Relaxed structures: AcAgOSe

In AcAgOSe, every Se atom was replaced by S or Te. Each began in the structure of AcAgOSe, and the atoms and the lattice relaxed within its symmetry.

AcAgOSe (P4/nmm), relaxed in HSE06 (our DFT code):
{"group": "P4/nmm", "origin": 2, "cell": {"a": 4.242, "c": 9.492}, "sites": [["Ac", "2c", 0.25, 0.25, 0.6331], ["Ag", "2a", 0.25, 0.75, 0], ["O", "2b", 0.25, 0.75, 0.5], ["Se", "2c", 0.25, 0.25, 0.1875]]}

AcAgOSe (P4/nmm), relaxed in vdW-DF-cx (VASP):
{"group": "P4/nmm", "origin": 2, "cell": {"a": 4.218, "c": 9.22}, "sites": [["Ac", "2c", 0.25, 0.25, 0.638], ["Ag", "2a", 0.25, 0.75, 0], ["O", "2b", 0.25, 0.75, 0.5], ["Se", "2c", 0.25, 0.25, 0.1907]]}

AcAgOSe (P4/nmm), relaxed in MS2 (VASP):
{"group": "P4/nmm", "origin": 2, "cell": {"a": 4.209, "c": 9.344}, "sites": [["Ac", "2c", 0.25, 0.25, 0.6359], ["Ag", "2a", 0.25, 0.75, 0], ["O", "2b", 0.25, 0.75, 0.5], ["Se", "2c", 0.25, 0.25, 0.1885]]}

AcAgOSe (P4/nmm), relaxed in TM (VASP):
{"group": "P4/nmm", "origin": 2, "cell": {"a": 4.227, "c": 9.236}, "sites": [["Ac", "2c", 0.25, 0.25, 0.638], ["Ag", "2a", 0.25, 0.75, 0], ["O", "2b", 0.25, 0.75, 0.5], ["Se", "2c", 0.25, 0.25, 0.1899]]}

AcAgOSe (P4/nmm), relaxed in CAM-B3LYP (our DFT code):
{"group": "P4/nmm", "origin": 2, "cell": {"a": 4.268, "c": 9.658}, "sites": [["Ac", "2c", 0.25, 0.25, 0.6314], ["Ag", "2a", 0.25, 0.75, 0], ["O", "2b", 0.25, 0.75, 0.5], ["Se", "2c", 0.25, 0.25, 0.1861]]}

AcAgOS (P4/nmm), relaxed in PBEsol (our DFT code):
{"group": "P4/nmm", "origin": 2, "cell": {"a": 4.135, "c": 8.97}, "sites": [["Ac", "2c", 0.25, 0.25, 0.6447], ["Ag", "2a", 0.25, 0.75, 0], ["O", "2b", 0.25, 0.75, 0.5], ["S", "2c", 0.25, 0.25, 0.1826]]}

AcAgOS (P4/nmm), relaxed in r2SCAN (our DFT code):
{"group": "P4/nmm", "origin": 2, "cell": {"a": 4.177, "c": 9.216}, "sites": [["Ac", "2c", 0.25, 0.25, 0.6414], ["Ag", "2a", 0.25, 0.75, 0], ["O", "2b", 0.25, 0.75, 0.5], ["S", "2c", 0.25, 0.25, 0.1829]]}

AcAgOS (P4/nmm), relaxed in vdW-DF-cx (VASP):
{"group": "P4/nmm", "origin": 2, "cell": {"a": 4.148, "c": 8.955}, "sites": [["Ac", "2c", 0.25, 0.25, 0.6453], ["Ag", "2a", 0.25, 0.75, 0], ["O", "2b", 0.25, 0.75, 0.5], ["S", "2c", 0.25, 0.25, 0.1853]]}

AcAgOS (P4/nmm), relaxed in MS2 (VASP):
{"group": "P4/nmm", "origin": 2, "cell": {"a": 4.144, "c": 9.091}, "sites": [["Ac", "2c", 0.25, 0.25, 0.6426], ["Ag", "2a", 0.25, 0.75, 0], ["O", "2b", 0.25, 0.75, 0.5], ["S", "2c", 0.25, 0.25, 0.1849]]}

AcAgOS (P4/nmm), relaxed in TM (VASP):
{"group": "P4/nmm", "origin": 2, "cell": {"a": 4.159, "c": 8.985}, "sites": [["Ac", "2c", 0.25, 0.25, 0.6449], ["Ag", "2a", 0.25, 0.75, 0], ["O", "2b", 0.25, 0.75, 0.5], ["S", "2c", 0.25, 0.25, 0.1854]]}

AcAgOS (P4/nmm), relaxed in CAM-B3LYP (our DFT code):
{"group": "P4/nmm", "origin": 2, "cell": {"a": 4.205, "c": 9.361}, "sites": [["Ac", "2c", 0.25, 0.25, 0.6382], ["Ag", "2a", 0.25, 0.75, 0], ["O", "2b", 0.25, 0.75, 0.5], ["S", "2c", 0.25, 0.25, 0.1815]]}

AcAgOTe (P4/nmm), relaxed in PBEsol (our DFT code):
{"group": "P4/nmm", "origin": 2, "cell": {"a": 4.311, "c": 9.752}, "sites": [["Ac", "2c", 0.25, 0.25, 0.6252], ["Ag", "2a", 0.25, 0.75, 0], ["O", "2b", 0.25, 0.75, 0.5], ["Te", "2c", 0.25, 0.25, 0.1906]]}

AcAgOTe (P4/nmm), relaxed in r2SCAN (our DFT code):
{"group": "P4/nmm", "origin": 2, "cell": {"a": 4.355, "c": 10.044}, "sites": [["Ac", "2c", 0.25, 0.25, 0.6222], ["Ag", "2a", 0.25, 0.75, 0], ["O", "2b", 0.25, 0.75, 0.5], ["Te", "2c", 0.25, 0.25, 0.19]]}

AcAgOTe (P4/nmm), relaxed in vdW-DF-cx (VASP):
{"group": "P4/nmm", "origin": 2, "cell": {"a": 4.326, "c": 9.738}, "sites": [["Ac", "2c", 0.25, 0.25, 0.6257], ["Ag", "2a", 0.25, 0.75, 0], ["O", "2b", 0.25, 0.75, 0.5], ["Te", "2c", 0.25, 0.25, 0.1928]]}

AcAgOTe (P4/nmm), relaxed in MS2 (VASP):
{"group": "P4/nmm", "origin": 2, "cell": {"a": 4.316, "c": 9.829}, "sites": [["Ac", "2c", 0.25, 0.25, 0.6242], ["Ag", "2a", 0.25, 0.75, 0], ["O", "2b", 0.25, 0.75, 0.5], ["Te", "2c", 0.25, 0.25, 0.1894]]}

AcAgOTe (P4/nmm), relaxed in TM (VASP):
{"group": "P4/nmm", "origin": 2, "cell": {"a": 4.334, "c": 9.737}, "sites": [["Ac", "2c", 0.25, 0.25, 0.6259], ["Ag", "2a", 0.25, 0.75, 0], ["O", "2b", 0.25, 0.75, 0.5], ["Te", "2c", 0.25, 0.25, 0.1916]]}

AcAgOTe (P4/nmm), relaxed in CAM-B3LYP (our DFT code):
{"group": "P4/nmm", "origin": 2, "cell": {"a": 4.379, "c": 10.196}, "sites": [["Ac", "2c", 0.25, 0.25, 0.6198], ["Ag", "2a", 0.25, 0.75, 0], ["O", "2b", 0.25, 0.75, 0.5], ["Te", "2c", 0.25, 0.25, 0.1888]]}

AcAgOS (P4/nmm), held on the lattice of AcAgOSe, relaxed in HSE06 (our DFT code):
{"group": "P4/nmm", "origin": 2, "cell": {"a": 4.242, "c": 9.493}, "sites": [["Ac", "2c", 0.25, 0.25, 0.6354], ["Ag", "2a", 0.25, 0.75, 0], ["O", "2b", 0.25, 0.75, 0.5], ["S", "2c", 0.25, 0.25, 0.1805]]}

AcAgOS (P4/nmm), held on the lattice of AcAgOSe, relaxed in PBEsol (our DFT code):
{"group": "P4/nmm", "origin": 2, "cell": {"a": 4.203, "c": 9.233}, "sites": [["Ac", "2c", 0.25, 0.25, 0.6401], ["Ag", "2a", 0.25, 0.75, 0], ["O", "2b", 0.25, 0.75, 0.5], ["S", "2c", 0.25, 0.25, 0.1797]]}

AcAgOS (P4/nmm), held on the lattice of AcAgOSe, relaxed in r2SCAN (our DFT code):
{"group": "P4/nmm", "origin": 2, "cell": {"a": 4.242, "c": 9.507}, "sites": [["Ac", "2c", 0.25, 0.25, 0.6367], ["Ag", "2a", 0.25, 0.75, 0], ["O", "2b", 0.25, 0.75, 0.5], ["S", "2c", 0.25, 0.25, 0.1809]]}

AcAgOS (P4/nmm), held on the lattice of AcAgOSe, relaxed in vdW-DF-cx (VASP):
{"group": "P4/nmm", "origin": 2, "cell": {"a": 4.218, "c": 9.22}, "sites": [["Ac", "2c", 0.25, 0.25, 0.6405], ["Ag", "2a", 0.25, 0.75, 0], ["O", "2b", 0.25, 0.75, 0.5], ["S", "2c", 0.25, 0.25, 0.1828]]}

AcAgOS (P4/nmm), held on the lattice of AcAgOSe, relaxed in MS2 (VASP):
{"group": "P4/nmm", "origin": 2, "cell": {"a": 4.209, "c": 9.343}, "sites": [["Ac", "2c", 0.25, 0.25, 0.6381], ["Ag", "2a", 0.25, 0.75, 0], ["O", "2b", 0.25, 0.75, 0.5], ["S", "2c", 0.25, 0.25, 0.1828]]}

AcAgOS (P4/nmm), held on the lattice of AcAgOSe, relaxed in TM (VASP):
{"group": "P4/nmm", "origin": 2, "cell": {"a": 4.227, "c": 9.236}, "sites": [["Ac", "2c", 0.25, 0.25, 0.6404], ["Ag", "2a", 0.25, 0.75, 0], ["O", "2b", 0.25, 0.75, 0.5], ["S", "2c", 0.25, 0.25, 0.1832]]}

AcAgOS (P4/nmm), held on the lattice of AcAgOSe, relaxed in CAM-B3LYP (our DFT code):
{"group": "P4/nmm", "origin": 2, "cell": {"a": 4.269, "c": 9.656}, "sites": [["Ac", "2c", 0.25, 0.25, 0.6336], ["Ag", "2a", 0.25, 0.75, 0], ["O", "2b", 0.25, 0.75, 0.5], ["S", "2c", 0.25, 0.25, 0.1796]]}
